Relaxed structures: In2Ga2Se3Te

Shear strain was applied to In2Ga2Se3Te between [11-20] and [1-100]. The strain is the decrease of the right angle between them, in hundredths of a radian. Indices refer to the conventional cell of the ordered crystal (P3m1). Only the atoms relaxed in the strained cells.

In2Ga2Se3Te (P3m1), +1.12% shear strain between [11-20] and [1-100], relaxed in PBE+D3(BJ) (VASP):
8
Lattice="2.0039 3.4487 0 1.9654 -3.4265 0 0 0 -16.4863" pbc="T T T"
In 1.996 -1.135 -15.42
Te 0.002 0 -13.829
Se 1.98 1.158 -10.707
In 1.965 -3.425 -9.38
Ga 3.965 0.023 -6.753
Se 1.98 1.157 -5.66
Se 0.001 -0.001 -2.646
Ga 1.984 -1.136 -1.55

In2Ga2Se3Te (P3m1), +2.25% shear strain between [11-20] and [1-100], relaxed in PBE+D3(BJ) (VASP):
8
Lattice="2.0234 3.4599 0 1.946 -3.4153 0 0 0 -16.4863" pbc="T T T"
In 2.016 -1.126 -15.42
Te 0.015 -0.001 -13.829
Se 1.963 1.171 -10.707
In 3.956 0.047 -9.379
Ga 3.951 0.047 -6.752
Se 1.967 1.171 -5.659
Se 0.014 -0.003 -2.647
Ga 1.996 -1.128 -1.551

In2Ga2Se3Te (P3m1), +3.38% shear strain between [11-20] and [1-100], relaxed in PBE+D3(BJ) (VASP):
8
Lattice="2.0428 3.4711 0 1.9266 -3.404 0 0 0 -16.4863" pbc="T T T"
In 2.029 -1.116 -15.42
Te 0.022 -0.002 -13.829
Se 1.953 1.184 -10.708
In 3.951 0.071 -9.38
Ga 3.943 0.069 -6.752
Se 1.96 1.182 -5.659
Se 0.019 -0.003 -2.647
Ga 1.999 -1.118 -1.551
